Relaxed structures: Ba3Mg3In2Ga

In Ba3Mg3In2Ga, a fraction x of the Ga atoms was replaced by Ge. Every composition used one cell of 18 atoms with 2 of these sites, and the atoms and the lattice relaxed.

Ba3Mg3In2Ga (P-62m), relaxed in PBEsol (our DFT code):
{"group": "P-62m", "cell": {"a": 8.005, "c": 5.046}, "sites": [["Ba", "3f", 0, 0.4196, 0], ["Ga", "1a", 0, 0, 0], ["In", "2d", "1/3", "2/3", 0.5], ["Mg", "3g", 0, 0.7703, 0.5]]}

Ba3Mg3In2Ga (P-62m), relaxed in mBEEF (VASP):
{"group": "P-62m", "cell": {"a": 8.19, "c": 5.076}, "sites": [["Ba", "3f", 0, 0.4179, 0], ["Ga", "1a", 0, 0, 0], ["In", "2d", "1/3", "2/3", 0.5], ["Mg", "3g", 0, 0.7728, 0.5]]}

Ba6Mg6In4GaGe (P-62m), relaxed in r2SCAN (our DFT code) (doubtful: it relaxed to a cell whose proportions differ from the given one's by over 8%):
{"group": "P-62m", "cell": {"a": 8.609, "c": 9.292}, "sites": [["Ba", "3f", 0, 0.399, 0], ["Ba", "3g", 0, 0.416, 0.5], ["Ga", "1b", 0, 0, 0.5], ["Ge", "1a", 0, 0, 0], ["In", "4h", "1/3", "2/3", 0.2436], ["Mg", "6i", 0, 0.779, 0.2525]]}

Ba6Mg6In4GaGe (P-62m), relaxed in mBEEF (VASP):
{"group": "P-62m", "cell": {"a": 8.235, "c": 10.024}, "sites": [["Ba", "3f", 0, 0.4107, 0], ["Ba", "3g", 0, 0.4207, 0.5], ["Ga", "1b", 0, 0, 0.5], ["Ge", "1a", 0, 0, 0], ["In", "4h", "1/3", "2/3", 0.2491], ["Mg", "6i", 0, 0.7717, 0.2514]]}

Ba3Mg3In2Ge (P-62m), relaxed in PBEsol (our DFT code):
{"group": "P-62m", "cell": {"a": 8.447, "c": 4.573}, "sites": [["Ba", "3f", 0, 0.4051, 0], ["Ge", "1a", 0, 0, 0], ["In", "2d", "1/3", "2/3", 0.5], ["Mg", "3g", 0, 0.7703, 0.5]]}

Ba3Mg3In2Ge (P-62m), relaxed in r2SCAN (our DFT code):
{"group": "P-62m", "cell": {"a": 8.668, "c": 4.559}, "sites": [["Ba", "3f", 0, 0.4042, 0], ["Ge", "1a", 0, 0, 0], ["In", "2d", "1/3", "2/3", 0.5], ["Mg", "3g", 0, 0.7759, 0.5]]}

Ba3Mg3In2Ge (P-62m), relaxed in mBEEF (VASP):
{"group": "P-62m", "cell": {"a": 8.691, "c": 4.556}, "sites": [["Ba", "3f", 0, 0.4028, 0], ["Ge", "1a", 0, 0, 0], ["In", "2d", "1/3", "2/3", 0.5], ["Mg", "3g", 0, 0.7756, 0.5]]}

Ba3Mg3In2Ge (P-62m), relaxed in HSE06 (our DFT code):
{"group": "P-62m", "cell": {"a": 8.672, "c": 4.546}, "sites": [["Ba", "3f", 0, 0.4026, 0], ["Ge", "1a", 0, 0, 0], ["In", "2d", "1/3", "2/3", 0.5], ["Mg", "3g", 0, 0.7722, 0.5]]}
